Relaxed structures: CoN2O2I

One point defect at a time was put into CoN2O2I: N vacancy (site 1 of 2); N vacancy (site 2 of 2); O vacancy (site 1 of 2). The perfect cell has 48 atoms. Its lattice was held, and the atoms relaxed.

A neutral N vacancy (site 1 of 2) in CoN2O2I (Pnma), 48-atom cell, spin-polarized, relaxed in r2SCAN+D3(BJ):
47
Lattice="0 -7.6528 0 10.3251 0 0 0 3.8264 12.545" pbc="T T T"
O 4.16 -4.754 0.899
O 4.16 -0.986 0.899
O 7.296 -4.593 1.216
O 7.296 -1.147 1.216
N 8.32 -4.686 1.732
N 8.32 -1.054 1.732
I 0.859 -6.696 1.894
N 4.398 -4.756 2.024
I 0.92 -2.87 1.952
N 4.398 -0.984 2.024
Co 9.647 -4.769 2.674
Co 9.647 -0.971 2.674
Co 4.504 -4.778 3.649
Co 4.504 -0.961 3.649
N 9.524 -4.803 4.296
N 9.524 -0.937 4.296
I 6.084 0.957 4.356
I 6.051 -2.87 4.458
N 3.16 -4.811 4.568
N 3.16 -0.929 4.568
O 2.119 -4.837 5.059
O 2.119 -0.903 5.059
O 9.269 -4.819 5.421
O 9.269 -0.921 5.421
O 0.98 -2.87 7.158
O 1.041 0.957 7.192
O 8.194 -2.87 7.553
N 7.132 0.957 7.737
O 8.283 0.957 7.695
N 7.167 -2.87 8.069
I 4.201 -4.725 8.248
I 4.201 -1.015 8.248
N 0.767 -2.87 8.293
N 0.821 0.957 8.324
Co 5.787 0.957 8.8
Co 5.833 -2.87 9.004
Co 0.666 -2.87 9.917
Co 0.683 0.957 9.943
O 6.291 0.957 10.361
N 5.965 -2.87 10.631
I 9.424 -0.957 10.656
I 9.424 2.87 10.656
N 1.991 -2.87 10.863
N 2.013 0.957 10.888
O 3.066 0.957 11.348
O 3.02 -2.87 11.382
O 6.241 -2.87 11.744

A neutral N vacancy (site 1 of 2) in CoN2O2I (Pnma), 48-atom cell, spin-polarized, relaxed in rVV10:
47
Lattice="0 -7.7467 0 10.3518 0 0 0 3.8734 12.3826" pbc="T T T"
O 4.196 -4.829 0.789
O 4.196 -0.981 0.789
O 7.28 -4.557 1.122
O 7.28 -1.253 1.122
N 8.297 -4.699 1.675
N 8.297 -1.111 1.675
I 0.832 -6.778 1.853
N 4.408 -4.824 1.936
I 0.923 -2.905 1.943
N 4.408 -0.986 1.936
Co 9.627 -4.822 2.655
Co 9.627 -0.988 2.655
Co 4.491 -4.844 3.589
Co 4.491 -0.966 3.589
N 9.512 -4.866 4.305
N 9.512 -0.944 4.305
I 6.106 0.968 4.319
I 6.051 -2.905 4.429
N 3.13 -4.886 4.531
N 3.13 -0.924 4.531
O 2.081 -4.921 5.042
O 2.081 -0.889 5.042
O 9.274 -4.884 5.45
O 9.274 -0.926 5.45
O 0.961 -2.905 6.927
O 1.027 0.968 7.012
O 8.232 -2.905 7.407
N 7.209 0.968 7.623
O 8.376 0.968 7.571
N 7.212 -2.905 7.971
N 0.768 -2.905 8.081
I 4.225 -4.792 8.175
I 4.225 -1.018 8.175
N 0.86 0.968 8.17
Co 5.86 0.968 8.687
Co 5.872 -2.905 8.943
Co 0.688 -2.905 9.734
Co 0.726 0.968 9.815
O 6.362 0.968 10.267
I 9.449 -0.968 10.506
I 9.449 2.905 10.506
N 5.995 -2.905 10.597
N 2.02 -2.905 10.716
N 2.063 0.968 10.798
O 3.038 -2.905 11.289
O 3.135 0.968 11.257
O 6.268 -2.905 11.728

A neutral N vacancy (site 2 of 2) in CoN2O2I (Pnma), 48-atom cell, spin-polarized, relaxed in r2SCAN+D3(BJ):
47
Lattice="0 -7.6528 0 10.3251 0 0 0 3.8264 12.545" pbc="T T T"
O 4.171 -4.778 0.831
O 4.171 -0.961 0.831
O 7.329 -4.718 1.232
O 7.329 -1.022 1.232
N 8.358 -4.754 1.746
N 8.358 -0.985 1.746
I 0.93 -6.696 1.898
I 0.933 -2.87 1.934
N 4.414 -4.765 1.958
N 4.414 -0.974 1.958
Co 9.692 -4.789 2.678
Co 9.692 -0.951 2.678
Co 4.522 -4.771 3.582
Co 4.522 -0.968 3.582
N 9.57 -4.829 4.302
N 9.57 -0.911 4.302
I 6.061 0.957 4.331
I 6.092 -2.87 4.364
N 3.199 -4.781 4.53
N 3.199 -0.958 4.53
O 2.185 -4.803 5.076
O 2.185 -0.936 5.076
O 9.306 -4.866 5.421
O 9.306 -0.873 5.421
O 0.92 0.957 7.074
O 1.113 -2.87 7.181
O 8.293 -2.87 7.468
O 6.996 0.957 7.649
N 7.298 -2.87 8.033
I 4.451 -4.76 8.178
I 4.451 -0.98 8.178
N 0.658 0.957 8.195
N 0.814 -2.87 8.294
Co 5.99 0.957 8.888
Co 5.97 -2.87 8.981
Co 0.594 0.957 9.824
Co 0.655 -2.87 9.912
N 6.036 -2.87 10.611
I 9.396 -0.956 10.646
N 5.819 0.957 10.555
I 9.396 2.869 10.646
N 1.949 0.957 10.723
N 1.995 -2.87 10.837
O 3.049 -2.87 11.3
O 2.968 0.957 11.258
O 6.237 -2.87 11.744
O 6.093 0.957 11.677

A neutral N vacancy (site 2 of 2) in CoN2O2I (Pnma), 48-atom cell, spin-polarized, relaxed in rVV10:
47
Lattice="0 -7.7467 0 10.3518 0 0 0 3.8734 12.3826" pbc="T T T"
O 4.199 -4.827 0.71
O 4.199 -0.983 0.71
O 7.32 -4.735 1.168
O 7.32 -1.075 1.168
N 8.347 -4.789 1.721
N 8.347 -1.021 1.721
I 0.919 -6.778 1.87
N 4.419 -4.82 1.858
I 0.946 -2.905 1.932
N 4.419 -0.99 1.858
Co 9.69 -4.843 2.684
Co 9.69 -0.967 2.684
Co 4.502 -4.834 3.511
Co 4.502 -0.976 3.511
N 9.568 -4.901 4.335
I 6.086 -2.905 4.33
N 9.568 -0.909 4.335
I 6.069 0.968 4.287
N 3.169 -4.859 4.489
N 3.169 -0.951 4.489
O 2.164 -4.896 5.084
O 2.164 -0.914 5.084
O 9.288 -4.958 5.467
O 9.288 -0.852 5.467
O 0.845 0.968 6.88
O 1.065 -2.905 6.959
O 8.336 -2.905 7.321
O 7.061 0.968 7.459
N 7.343 -2.905 7.924
N 0.662 0.968 8.032
I 4.465 -4.819 8.074
N 0.813 -2.905 8.1
I 4.465 -0.991 8.074
Co 6.068 0.968 8.742
Co 6.005 -2.905 8.902
Co 0.689 -2.905 9.75
Co 0.64 0.968 9.688
N 5.905 0.968 10.408
I 9.438 -0.968 10.522
I 9.438 2.905 10.522
N 6.057 -2.905 10.56
N 2.014 0.968 10.609
N 2.046 -2.905 10.699
O 3.051 0.968 11.144
O 3.106 -2.905 11.187
O 6.154 0.968 11.551
O 6.248 -2.905 11.711

A neutral O vacancy (site 1 of 2) in CoN2O2I (Pnma), 48-atom cell, relaxed in r2SCAN+D3(BJ):
47
Lattice="0 -7.6528 0 10.3251 0 0 0 3.8264 12.545" pbc="T T T"
O 4.183 -4.729 0.843
O 4.183 -1.011 0.843
O 7.316 -4.55 1.182
O 7.316 -1.19 1.182
N 8.335 -4.669 1.704
N 8.335 -1.071 1.704
I 0.867 -6.696 1.864
I 0.936 -2.87 1.932
N 4.425 -4.739 1.967
N 4.425 -1 1.967
Co 9.661 -4.765 2.645
Co 9.661 -0.974 2.645
Co 4.531 -4.779 3.592
Co 4.531 -0.96 3.592
N 9.553 -4.774 4.27
N 9.553 -0.966 4.27
I 6.124 0.957 4.266
I 6.063 -2.87 4.428
N 3.199 -4.822 4.526
N 3.199 -0.917 4.526
O 2.174 -4.849 5.053
O 2.174 -0.891 5.053
O 9.322 -4.744 5.398
O 9.322 -0.996 5.398
O 0.981 0.957 7.116
O 1.074 -2.87 7.157
O 8.198 -2.87 7.523
O 8.174 0.957 7.493
N 7.047 0.957 7.771
N 7.185 -2.87 8.064
N 0.735 0.957 8.243
I 4.307 -4.781 8.287
N 0.797 -2.87 8.277
I 4.307 -0.959 8.287
Co 5.803 0.957 8.919
Co 5.863 -2.87 9.018
Co 0.644 -2.87 9.896
Co 0.61 0.957 9.865
N 5.808 0.957 10.459
N 5.975 -2.87 10.645
I 9.376 -0.961 10.609
I 9.376 2.874 10.609
N 1.921 0.957 10.833
N 1.962 -2.87 10.851
O 2.995 -2.87 11.361
O 2.928 0.957 11.387
O 6.211 -2.87 11.769

A neutral O vacancy (site 1 of 2) in CoN2O2I (Pnma), 48-atom cell, relaxed in rVV10:
47
Lattice="0 -7.7467 0 10.3518 0 0 0 3.8734 12.3826" pbc="T T T"
O 4.215 -4.81 0.726
O 4.215 -1 0.726
O 7.303 -4.544 1.091
O 7.303 -1.266 1.091
N 8.317 -4.7 1.647
N 8.317 -1.11 1.647
I 0.854 -6.778 1.822
N 4.432 -4.807 1.873
I 0.939 -2.905 1.917
N 4.432 -1.003 1.873
Co 9.648 -4.824 2.625
Co 9.648 -0.986 2.625
Co 4.52 -4.84 3.526
Co 4.52 -0.97 3.526
I 6.145 0.968 4.217
N 9.554 -4.844 4.277
N 9.554 -0.966 4.277
I 6.073 -2.905 4.391
N 3.175 -4.89 4.488
N 3.175 -0.92 4.488
O 2.146 -4.925 5.039
O 2.146 -0.885 5.039
O 9.345 -4.823 5.426
O 9.345 -0.987 5.426
O 1.053 -2.905 6.936
O 0.959 0.968 6.927
O 8.235 -2.905 7.372
O 8.235 0.968 7.378
N 7.097 0.968 7.682
N 7.227 -2.905 7.954
N 0.797 -2.905 8.078
N 0.753 0.968 8.077
I 4.317 -4.841 8.197
I 4.317 -0.969 8.197
Co 5.899 -2.905 8.946
Co 5.848 0.968 8.855
Co 0.668 -2.905 9.727
Co 0.647 0.968 9.728
N 5.861 0.968 10.424
I 9.404 -0.972 10.475
I 9.404 2.909 10.475
N 6.009 -2.905 10.601
N 2.001 -2.905 10.708
N 1.968 0.968 10.728
O 3.036 -2.905 11.25
O 2.984 0.968 11.299
O 6.243 -2.905 11.741
